Relaxed structures: Hf3Ti2MoN6

Biaxial strain was applied to Hf3Ti2MoN6 in the (010) plane. Positive strain is tensile. Indices refer to the conventional cell of the ordered crystal (Pm). The atoms and the rest of the lattice relaxed, so that the only stress is the imposed one.

Hf3Ti2MoN6 (Pm), -0.8% biaxial strain in the (010) plane, relaxed in r2SCAN (VASP):
{"group": "Pm", "cell": {"a": 5.406, "b": 3.134, "c": 7.483, "beta": 90.04}, "sites": [["Hf", "1a", 0.6695, 0, 0.6703], ["Hf", "1b", 0.1677, 0.5, 0.676], ["Hf", "1b", 0.8356, 0.5, 0.315], ["Mo", "1a", 0.0113, 0, 0.9956], ["N", "1a", 0.0013, 0, 0.4969], ["N", "1a", 0.3486, 0, 0.835], ["N", "1a", 0.6521, 0, 0.1602], ["N", "1b", 0.1816, 0.5, 0.1731], ["N", "1b", 0.5014, 0.5, 0.4964], ["N", "1b", 0.8224, 0.5, 0.8383], ["Ti", "1a", 0.3318, 0, 0.3341], ["Ti", "1b", 0.4766, 0.5, 0.009]]}

Hf3Ti2MoN6 (Pm), -0.8% biaxial strain in the (010) plane, relaxed in PBEsol (VASP):
{"group": "Pm", "cell": {"a": 5.35, "b": 3.116, "c": 7.447, "beta": 90.14}, "sites": [["Hf", "1a", 0.6688, 0, 0.6706], ["Hf", "1b", 0.1684, 0.5, 0.6737], ["Hf", "1b", 0.8343, 0.5, 0.3174], ["Mo", "1a", 0.0128, 0, 0.9985], ["N", "1a", 0.0023, 0, 0.4962], ["N", "1a", 0.3459, 0, 0.8371], ["N", "1a", 0.6531, 0, 0.1576], ["N", "1b", 0.1805, 0.5, 0.1719], ["N", "1b", 0.4998, 0.5, 0.495], ["N", "1b", 0.8254, 0.5, 0.8425], ["Ti", "1a", 0.3316, 0, 0.3323], ["Ti", "1b", 0.4772, 0.5, 0.0072]]}

Hf3Ti2MoN6 (Pm), -1.6% biaxial strain in the (010) plane, relaxed in r2SCAN (VASP):
{"group": "Pm", "cell": {"a": 5.362, "b": 3.152, "c": 7.423, "beta": 90.04}, "sites": [["Hf", "1a", 0.6695, 0, 0.6702], ["Hf", "1b", 0.1678, 0.5, 0.6761], ["Hf", "1b", 0.8351, 0.5, 0.3155], ["Mo", "1a", 0.0099, 0, 0.9969], ["N", "1a", 0.0022, 0, 0.4966], ["N", "1a", 0.3477, 0, 0.8355], ["N", "1a", 0.6517, 0, 0.1605], ["N", "1b", 0.1822, 0.5, 0.1724], ["N", "1b", 0.5009, 0.5, 0.4964], ["N", "1b", 0.8216, 0.5, 0.839], ["Ti", "1a", 0.332, 0, 0.333], ["Ti", "1b", 0.4794, 0.5, 0.0078]]}

Hf3Ti2MoN6 (Pm), -1.6% biaxial strain in the (010) plane, relaxed in PBEsol (VASP):
{"group": "Pm", "cell": {"a": 5.306, "b": 3.134, "c": 7.387, "beta": 90.14}, "sites": [["Hf", "1a", 0.6687, 0, 0.6704], ["Hf", "1b", 0.1682, 0.5, 0.6739], ["Hf", "1b", 0.834, 0.5, 0.3178], ["Mo", "1a", 0.0114, 0, 0.9995], ["N", "1a", 0.0031, 0, 0.4959], ["N", "1a", 0.3451, 0, 0.8376], ["N", "1a", 0.6526, 0, 0.158], ["N", "1b", 0.1812, 0.5, 0.1714], ["N", "1b", 0.4994, 0.5, 0.4949], ["N", "1b", 0.8246, 0.5, 0.843], ["Ti", "1a", 0.332, 0, 0.3314], ["Ti", "1b", 0.4797, 0.5, 0.0061]]}

Hf3Ti2MoN6 (Pm), -2.4% biaxial strain in the (010) plane, relaxed in r2SCAN (VASP):
{"group": "Pm", "cell": {"a": 5.318, "b": 3.17, "c": 7.362, "beta": 90.04}, "sites": [["Hf", "1a", 0.6695, 0, 0.6701], ["Hf", "1b", 0.1679, 0.5, 0.6762], ["Hf", "1b", 0.8347, 0.5, 0.316], ["Mo", "1a", 0.0087, 0, 0.9981], ["N", "1a", 0.0031, 0, 0.4962], ["N", "1a", 0.3468, 0, 0.836], ["N", "1a", 0.6512, 0, 0.1609], ["N", "1b", 0.1828, 0.5, 0.1718], ["N", "1b", 0.5004, 0.5, 0.4963], ["N", "1b", 0.8211, 0.5, 0.8397], ["Ti", "1a", 0.332, 0, 0.332], ["Ti", "1b", 0.482, 0.5, 0.0067]]}

Hf3Ti2MoN6 (Pm), -2.4% biaxial strain in the (010) plane, relaxed in PBEsol (VASP):
{"group": "Pm", "cell": {"a": 5.263, "b": 3.153, "c": 7.327, "beta": 90.14}, "sites": [["Hf", "1a", 0.6686, 0, 0.6704], ["Hf", "1b", 0.1682, 0.5, 0.6742], ["Hf", "1b", 0.8338, 0.5, 0.3182], ["Mo", "1a", 0.0103, 0, 0.0006], ["N", "1a", 0.004, 0, 0.4956], ["N", "1a", 0.3443, 0, 0.838], ["N", "1a", 0.6521, 0, 0.1585], ["N", "1b", 0.1817, 0.5, 0.1707], ["N", "1b", 0.499, 0.5, 0.495], ["N", "1b", 0.824, 0.5, 0.8434], ["Ti", "1a", 0.3321, 0, 0.3304], ["Ti", "1b", 0.4819, 0.5, 0.0052]]}

Hf3Ti2MoN6 (Pm), -2.4% biaxial strain in the (010) plane, other dimensions held, relaxed in r2SCAN (VASP):
{"group": "Pm", "cell": {"a": 5.318, "b": 3.117, "c": 7.362, "beta": 90.04}, "sites": [["Hf", "1a", 0.6692, 0, 0.6694], ["Hf", "1b", 0.1672, 0.5, 0.6761], ["Hf", "1b", 0.8353, 0.5, 0.3159], ["Mo", "1a", 0.0095, 0, 0.998], ["N", "1a", 0.0028, 0, 0.4962], ["N", "1a", 0.3478, 0, 0.8364], ["N", "1a", 0.651, 0, 0.1599], ["N", "1b", 0.1833, 0.5, 0.1725], ["N", "1b", 0.4999, 0.5, 0.4957], ["N", "1b", 0.8209, 0.5, 0.84], ["Ti", "1a", 0.3323, 0, 0.3329], ["Ti", "1b", 0.4809, 0.5, 0.007]]}

Hf3Ti2MoN6 (Pm), -2.4% biaxial strain in the (010) plane, other dimensions held, relaxed in PBEsol (VASP):
{"group": "Pm", "cell": {"a": 5.263, "b": 3.098, "c": 7.327, "beta": 90.14}, "sites": [["Hf", "1a", 0.6684, 0, 0.6698], ["Hf", "1b", 0.1678, 0.5, 0.6741], ["Hf", "1b", 0.8342, 0.5, 0.318], ["Mo", "1a", 0.0108, 0, 0.0004], ["N", "1a", 0.0037, 0, 0.4955], ["N", "1a", 0.3451, 0, 0.8384], ["N", "1a", 0.6519, 0, 0.1576], ["N", "1b", 0.1823, 0.5, 0.1715], ["N", "1b", 0.4985, 0.5, 0.4943], ["N", "1b", 0.8239, 0.5, 0.8437], ["Ti", "1a", 0.3323, 0, 0.3313], ["Ti", "1b", 0.4812, 0.5, 0.0055]]}
